Relaxed structures: Fe3Ga

In Fe3Ga, one Ga atom in 6 was replaced by Li, Ni or Hg. All runs used one cell of 24 atoms, in which the atoms and the lattice relaxed.

Li substituting for Ga in Fe3Ga (P63/mmc), 1 in 6, spin-polarized, relaxed in PBEsol:
{"group": "R32", "cell": {"a": 8.809, "c": 12.304}, "sites": [["Fe", "9d", 0, 0.5079, 0], ["Fe", "9e", 0, 0.8277, 0.5], ["Fe", "18f", 0.0004, 0.8265, 0.1654], ["Fe", "18f", 0.001, 0.5076, 0.6668], ["Ga", "6c", 0, 0, 0.3324], ["Ga", "9e", 0, 0.3344, 0.5], ["Li", "3a", 0, 0, 0]]}

Li substituting for Ga in Fe3Ga (P63/mmc), 1 in 6, spin-polarized, relaxed in r2SCAN:
{"group": "R32", "cell": {"a": 8.957, "c": 12.627}, "sites": [["Fe", "9d", 0, 0.5145, 0], ["Fe", "9e", 0, 0.8309, 0.5], ["Fe", "18f", 0.001, 0.8258, 0.1631], ["Fe", "18f", 0.0015, 0.5047, 0.6665], ["Ga", "6c", 0, 0, 0.33], ["Ga", "9e", 0, 0.334, 0.5], ["Li", "3a", 0, 0, 0]]}

Ni substituting for Ga in Fe3Ga (P63/mmc), 1 in 6, spin-polarized, relaxed in PBEsol:
{"group": "R32", "cell": {"a": 8.754, "c": 12.211}, "sites": [["Fe", "9d", 0, 0.8247, 0], ["Fe", "9e", 0, 0.5074, 0.5], ["Fe", "18f", 0.0005, 0.8293, 0.3354], ["Fe", "18f", 0.0028, 0.5085, 0.1664], ["Ga", "6c", 0, 0, 0.1669], ["Ga", "9d", 0, 0.3337, 0], ["Ni", "3b", 0, 0, 0.5]]}

Ni substituting for Ga in Fe3Ga (P63/mmc), 1 in 6, spin-polarized, relaxed in r2SCAN (doubtful):
{"group": "R32", "cell": {"a": 8.899, "c": 12.764}, "sites": [["Fe", "9d", 0, 0.8275, 0], ["Fe", "9e", 0, 0.5132, 0.5], ["Fe", "18f", 0.0009, 0.8289, 0.3324], ["Fe", "18f", 0.003, 0.502, 0.167], ["Ga", "6c", 0, 0, 0.166], ["Ga", "9d", 0, 0.3323, 0], ["Ni", "3b", 0, 0, 0.5]]}

Hg substituting for Ga in Fe3Ga (P63/mmc), 1 in 6, spin-polarized, relaxed in PBEsol:
{"group": "R32", "cell": {"a": 8.906, "c": 12.424}, "sites": [["Fe", "9d", 0, 0.8291, 0], ["Fe", "9e", 0, 0.504, 0.5], ["Fe", "18f", 0.0018, 0.8228, 0.6699], ["Fe", "18f", 0.0065, 0.5117, 0.8325], ["Ga", "6c", 0, 0, 0.1667], ["Ga", "9d", 0, 0.3348, 0], ["Hg", "3b", 0, 0, 0.5]]}

Hg substituting for Ga in Fe3Ga (P63/mmc), 1 in 6, spin-polarized, relaxed in r2SCAN:
{"group": "R32", "cell": {"a": 9.042, "c": 12.768}, "sites": [["Fe", "9d", 0, 0.5013, 0], ["Fe", "9e", 0, 0.8255, 0.5], ["Fe", "18f", 0.0014, 0.825, 0.173], ["Fe", "18f", 0.008, 0.5136, 0.3327], ["Ga", "6c", 0, 0, 0.3363], ["Ga", "9e", 0, 0.3349, 0.5], ["Hg", "3a", 0, 0, 0]]}
